Relaxed structures: NbMo3S3Se5

In NbMo3S3Se5, one Se atom in 10 (site 3 of 5) was replaced by Br, Te or Bi. All runs used one cell of 24 atoms, in which the atoms and the lattice relaxed.

NbMo3S3Se5 (Cm), relaxed in r2SCAN+D3(BJ):
{"group": "Cm", "cell": {"a": 25.956, "b": 3.297, "c": 5.704, "beta": 102.2}, "sites": [["Mo", "2a", 0.1265, 0, 0.4587], ["Mo", "2a", 0.1265, 0.5, 0.9512], ["Mo", "2a", 0.3749, 0, 0.0432], ["Nb", "2a", 0.3747, 0.5, 0.5501], ["S", "2a", 0.1854, 0, 0.8453], ["S", "2a", 0.3161, 0.5, 0.1521], ["S", "2a", 0.4348, 0, 0.7743], ["Se", "2a", 0.0601, 0, 0.7256], ["Se", "2a", 0.0617, 0.5, 0.2251], ["Se", "2a", 0.1917, 0.5, 0.3504], ["Se", "2a", 0.3069, 0, 0.652], ["Se", "2a", 0.4413, 0.5, 0.2718]]}

NbMo3S3Se5 (Cm), relaxed in rVV10:
{"group": "Cm", "cell": {"a": 26.187, "b": 3.347, "c": 5.79, "beta": 102.07}, "sites": [["Mo", "2a", 0.1265, 0, 0.4576], ["Mo", "2a", 0.1265, 0.5, 0.9496], ["Mo", "2a", 0.3748, 0, 0.0452], ["Nb", "2a", 0.3747, 0.5, 0.5509], ["S", "2a", 0.1857, 0, 0.8433], ["S", "2a", 0.3158, 0.5, 0.1546], ["S", "2a", 0.4348, 0, 0.7748], ["Se", "2a", 0.0594, 0, 0.7247], ["Se", "2a", 0.0612, 0.5, 0.2241], ["Se", "2a", 0.1923, 0.5, 0.3484], ["Se", "2a", 0.3062, 0, 0.6538], ["Se", "2a", 0.442, 0.5, 0.2731]]}

NbMo3S3Se5 (started in Cm), relaxed in HSE06+D3(BJ):
24
Lattice="-1.1825 3.2308 5.4613 1.1814 3.2305 -5.4613 -11.3439 -1.6133 -5.2138" pbc="T T T"
Se -9.203 1.616 -8.591
Nb -7.973 1.617 -6.361
S -9.667 0.001 -5.782
S -9.668 3.232 -5.782
Se -3.638 1.616 -5.554
Se -6.488 3.232 -5.092
Mo -2.228 3.231 -4.273
Mo -8.554 0.001 -3.681
Mo -8.554 3.232 -3.681
Se -10.385 1.616 -3.13
S -4.084 0 -2.787
S -4.084 3.231 -2.787
S -7.289 1.617 -2.455
S -7.29 4.847 -2.455
Se -0.98 3.231 -2.108
Mo -2.814 1.616 -1.582
Mo -2.815 4.847 -1.582
Nb -9.155 1.617 -0.9
Se -4.82 1.616 -0.092
Se -7.67 3.232 0.369
Se -1.603 1.616 0.599
Se -1.603 4.847 0.599
Mo -3.41 3.231 1.189
Se -2.162 3.232 3.353

Br substituting for Se (site 3 of 5) in NbMo3S3Se5 (Cm), 1 in 10, relaxed in r2SCAN+D3(BJ):
24
Lattice="-1.2012 3.2965 5.5792 1.2012 3.2966 -5.5793 -11.6783 -1.6483 -5.3587" pbc="T T T"
Se -9.455 1.65 -8.791
Nb -8.219 1.647 -6.537
S -9.91 0 -5.916
S -9.909 3.297 -5.916
Se -3.697 1.648 -5.674
Se -6.747 3.296 -5.233
Mo -2.299 3.311 -4.363
Mo -8.816 0 -3.772
Mo -8.816 3.297 -3.77
Se -10.655 1.646 -3.211
S -4.171 -0.017 -2.86
S -4.171 3.314 -2.86
S -7.553 1.648 -2.539
S -7.554 4.945 -2.539
Se -1.046 3.291 -2.172
Mo -2.903 1.648 -1.633
Mo -2.88 4.945 -1.643
Nb -9.419 1.649 -0.957
Se -4.931 1.648 -0.087
Se -7.947 3.297 0.347
Se -1.685 1.648 0.587
Br -1.611 4.945 0.608
Mo -3.5 3.282 1.216
Se -2.247 3.303 3.408

Br substituting for Se (site 3 of 5) in NbMo3S3Se5 (Cm), 1 in 10, relaxed in rVV10:
24
Lattice="-1.2249 3.3472 5.6613 1.2251 3.3471 -5.6613 -11.8206 -1.674 -5.4184" pbc="T T T"
Se -9.577 1.675 -8.901
Nb -8.317 1.672 -6.613
S -10.03 0 -5.984
S -10.029 3.347 -5.983
Se -3.748 1.673 -5.764
Se -6.816 3.346 -5.288
Mo -2.324 3.362 -4.428
Mo -8.924 0 -3.805
Mo -8.924 3.347 -3.803
Se -10.801 1.672 -3.239
S -4.223 -0.018 -2.905
S -4.223 3.365 -2.905
S -7.645 1.673 -2.551
S -7.646 5.021 -2.552
Se -1.042 3.341 -2.201
Mo -2.94 1.673 -1.661
Mo -2.915 5.02 -1.671
Nb -9.541 1.675 -0.951
Se -5.007 1.673 -0.095
Se -8.04 3.348 0.374
Se -1.697 1.673 0.597
Br -1.619 5.02 0.617
Mo -3.549 3.332 1.233
Se -2.267 3.353 3.46

Br substituting for Se (site 3 of 5) in NbMo3S3Se5 (Cm), 1 in 10, relaxed in HSE06+D3(BJ):
24
Lattice="-1.1762 3.2269 5.4609 1.1758 3.2268 -5.461 -11.2628 -1.6127 -5.2083" pbc="T T T"
Se -9.152 1.617 -8.586
Nb -7.918 1.612 -6.375
S -9.616 0 -5.773
S -9.613 3.227 -5.772
Se -3.622 1.613 -5.551
Se -6.446 3.227 -5.091
Mo -2.208 3.235 -4.266
Mo -8.497 0 -3.665
Mo -8.498 3.228 -3.662
Se -10.327 1.611 -3.124
S -4.076 -0.017 -2.794
S -4.076 3.244 -2.794
S -7.222 1.614 -2.451
S -7.224 4.841 -2.451
Se -0.949 3.221 -2.105
Mo -2.801 1.614 -1.582
Mo -2.783 4.84 -1.586
Nb -9.092 1.616 -0.914
Se -4.819 1.613 -0.081
Se -7.62 3.228 0.37
Se -1.567 1.614 0.594
Br -1.521 4.84 0.609
Mo -3.384 3.219 1.195
Se -2.126 3.233 3.356

Te substituting for Se (site 3 of 5) in NbMo3S3Se5 (Cm), 1 in 10, relaxed in r2SCAN+D3(BJ):
24
Lattice="-1.1907 3.3113 5.6058 1.1905 3.3113 -5.6058 -11.895 -1.6553 -5.4534" pbc="T T T"
Se -9.599 1.664 -8.842
Nb -8.36 1.651 -6.575
S -10.049 0.001 -5.959
S -10.04 3.312 -5.958
Se -3.778 1.655 -5.745
Se -6.884 3.312 -5.279
Mo -2.406 3.33 -4.44
Mo -8.95 0.001 -3.818
Mo -8.957 3.312 -3.81
Se -10.79 1.649 -3.236
S -4.257 0.007 -2.909
S -4.257 3.304 -2.908
S -7.698 1.656 -2.577
S -7.697 4.968 -2.577
Se -1.148 3.31 -2.248
Mo -2.984 1.655 -1.689
Mo -2.987 4.967 -1.714
Nb -9.551 1.661 -0.968
Se -5.003 1.655 -0.153
Se -8.067 3.313 0.325
Se -1.781 1.655 0.538
Te -1.564 4.967 0.577
Mo -3.596 3.292 1.166
Se -2.339 3.312 3.358

Te substituting for Se (site 3 of 5) in NbMo3S3Se5 (Cm), 1 in 10, relaxed in rVV10:
24
Lattice="-1.2113 3.3614 5.689 1.211 3.3613 -5.6891 -12.0157 -1.68 -5.5164" pbc="T T T"
Se -9.709 1.689 -8.952
Nb -8.442 1.678 -6.653
S -10.149 0 -6.025
S -10.142 3.362 -6.024
Se -3.827 1.681 -5.84
Se -6.937 3.361 -5.333
Mo -2.428 3.38 -4.51
Mo -9.041 0 -3.847
Mo -9.048 3.362 -3.842
Se -10.92 1.673 -3.263
S -4.304 0.007 -2.957
S -4.304 3.354 -2.957
S -7.773 1.681 -2.59
S -7.772 5.042 -2.59
Se -1.142 3.361 -2.283
Mo -3.015 1.681 -1.72
Mo -3.019 5.042 -1.747
Nb -9.653 1.684 -0.963
Se -5.073 1.681 -0.164
Se -8.143 3.362 0.354
Se -1.788 1.681 0.543
Te -1.568 5.042 0.581
Mo -3.639 3.343 1.179
Se -2.353 3.362 3.406

Te substituting for Se (site 3 of 5) in NbMo3S3Se5 (Cm), 1 in 10, relaxed in HSE06+D3(BJ):
24
Lattice="-1.1668 3.2405 5.4885 1.1665 3.2407 -5.4886 -11.4583 -1.6198 -5.2973" pbc="T T T"
Se -9.284 1.648 -8.642
Nb -8.054 1.569 -6.407
S -9.788 0.001 -5.838
S -9.712 3.242 -5.812
Se -3.681 1.62 -5.612
Se -6.598 3.241 -5.142
Mo -2.302 3.257 -4.327
Mo -8.62 0.001 -3.757
Mo -8.635 3.242 -3.677
Se -10.45 1.595 -3.154
S -4.15 0.007 -2.835
S -4.15 3.232 -2.834
S -7.365 1.602 -2.495
S -7.364 4.882 -2.495
Se -1.038 3.24 -2.171
Mo -2.875 4.86 -1.656
Mo -2.87 1.619 -1.631
Nb -9.221 1.674 -0.917
Se -4.875 1.618 -0.135
Se -7.695 3.243 0.344
Se -1.654 1.619 0.555
Te -1.448 4.86 0.59
Mo -3.468 3.223 1.161
Se -2.205 3.24 3.317

Bi substituting for Se (site 3 of 5) in NbMo3S3Se5 (Cm), 1 in 10, relaxed in r2SCAN+D3(BJ):
24
Lattice="-1.1785 3.2972 5.5998 1.1777 3.2971 -5.5999 -11.9219 -1.6471 -5.4801" pbc="T T T"
Se -9.642 1.663 -8.841
Nb -8.394 1.626 -6.58
S -10.099 0.001 -5.967
S -10.058 3.299 -5.951
Se -3.827 1.649 -5.772
Se -6.923 3.299 -5.284
Mo -2.441 3.271 -4.467
Mo -8.979 0.001 -3.837
Mo -8.984 3.299 -3.8
Se -10.819 1.637 -3.241
S -4.277 -0.001 -2.933
S -4.278 3.297 -2.932
S -7.719 1.643 -2.586
S -7.718 4.955 -2.586
Se -1.169 3.288 -2.27
Mo -3.005 1.648 -1.723
Mo -3.018 4.945 -1.72
Nb -9.571 1.675 -0.979
Se -5.013 1.648 -0.16
Se -8.071 3.299 0.315
Se -1.815 1.648 0.502
Bi -1.286 4.946 0.586
Mo -3.62 3.323 1.133
Se -2.347 3.306 3.329

Bi substituting for Se (site 3 of 5) in NbMo3S3Se5 (Cm), 1 in 10, relaxed in rVV10:
24
Lattice="-1.1934 3.3484 5.6795 1.1928 3.3486 -5.6797 -12.0771 -1.673 -5.5589" pbc="T T T"
Se -9.778 1.69 -8.945
Nb -8.498 1.654 -6.653
S -10.223 0.001 -6.029
S -10.182 3.35 -6.016
Se -3.898 1.675 -5.88
Se -6.995 3.349 -5.336
Mo -2.48 3.326 -4.558
Mo -9.091 0.001 -3.866
Mo -9.096 3.35 -3.833
Se -10.971 1.661 -3.265
S -4.341 -0.001 -2.997
S -4.341 3.35 -2.996
S -7.814 1.669 -2.6
S -7.813 5.03 -2.6
Se -1.179 3.339 -2.324
Mo -3.051 1.675 -1.768
Mo -3.068 5.023 -1.765
Nb -9.691 1.697 -0.973
Se -5.1 1.674 -0.188
Se -8.162 3.35 0.342
Se -1.829 1.674 0.488
Bi -1.286 5.023 0.576
Mo -3.673 3.371 1.121
Se -2.372 3.359 3.355

Bi substituting for Se (site 3 of 5) in NbMo3S3Se5 (Cm), 1 in 10, relaxed in HSE06+D3(BJ):
24
Lattice="-1.1617 3.2192 5.4896 1.1611 3.2188 -5.4895 -11.482 -1.6084 -5.3153" pbc="T T T"
Se -9.323 1.631 -8.647
Nb -8.075 1.576 -6.425
S -9.799 0.001 -5.839
S -9.734 3.22 -5.813
Se -3.733 1.61 -5.644
Se -6.612 3.22 -5.141
Mo -2.343 3.169 -4.331
Mo -8.655 0.002 -3.745
Mo -8.656 3.22 -3.689
Se -10.485 1.59 -3.157
S -4.177 -0.001 -2.857
S -4.177 3.22 -2.857
S -7.38 1.598 -2.5
S -7.381 4.842 -2.501
Se -1.05 3.203 -2.183
Mo -2.893 1.609 -1.664
Mo -2.898 4.828 -1.666
Nb -9.236 1.646 -0.936
Se -4.882 1.609 -0.124
Se -7.732 3.22 0.344
Se -1.709 1.609 0.539
Bi -1.147 4.829 0.589
Mo -3.504 3.269 1.158
Se -2.212 3.234 3.306
